Crystal record: In3Al3As4Sb2 (Cm)

The starting structure is that of AlAs (P6_3mc), with 1/2 of the Al replaced by In and 1/3 of the As replaced by Sb in one ordered arrangement.

The geometry is from r2SCAN (VASP, 450 eV cutoff) under symmetry constraints. Single-point runs followed with the hybrid HSE06 (VASP). Values from PBEsol (GPAW) follow a separate relaxation.

Computing times, on virtual CPUs of a shared Intel Xeon server
Method | k-points | One run
r2SCAN (VASP) | 7×7×3 | not given
r2SCAN (GPAW) | 7×7×3 | 8 min on 8 CPUs
PBEsol (GPAW) | 7×7×3 | 3.5 min on 8 CPUs
rSCAN (VASP) | 7×7×3 | not given
r2SCAN-L (VASP) | 7×7×3 | not given
B1WC (VASP) | 4×4×2 | not given
HSE06 (VASP) | 4×4×2 | not given
One run is the wall time to compute the 12-atom cell from scratch, at fixed geometry with those k-points, plus any analysis of its bands, orbitals and charges, which differs between methods.

Spin-orbit coupling is left out of the properties listed below, though the crystal holds Sb.

Property | r2SCAN | HSE06 | PBEsol
Band gap (eV) | 0.37 | 0.64 | 0.00
Formation energy (eV/atom) | −0.374 | n/a | −0.205
Volume per atom (Å³) | 27.69 | n/a | 27.35
Harmonic-mean electron mass (m_e) | 0.072 | n/a | n/a
Harmonic-mean hole mass (m_e) | 0.18 | n/a | n/a

In r2SCAN the gap is direct; the valence edge is mainly Sb p and As p; the conduction edge is mainly As s and In s.

At 0 K, the machine-learned potential PET-OMAD-S finds no imaginary vibration in a supercell of 24 atoms.

data_In3Al3As4Sb2
_symmetry_space_group_name_H-M 'Cm'
_symmetry_Int_Tables_number 8
_cell_length_a 15.862
_cell_length_b 4.259
_cell_length_c 10.225
_cell_angle_alpha 90
_cell_angle_beta 105.82
_cell_angle_gamma 90
loop_
_atom_site_label
_atom_site_fract_x
_atom_site_fract_y
_atom_site_fract_z
Al1 0.2755 0 0.0513
Al2 0.2187 0 0.4465
Al3 0.9493 0 0.3785
As1 0.6892 0 0.9936
As2 0.3957 0 0.939
As3 0.0734 0 0.274
As4 0.7339 0 0.5807
In1 0.5573 0 0.1127
In2 0.8808 0 0.7806
In3 0.6214 0 0.7281
Sb1 0.346 0 0.3172
Sb2 0.0109 0 0.6458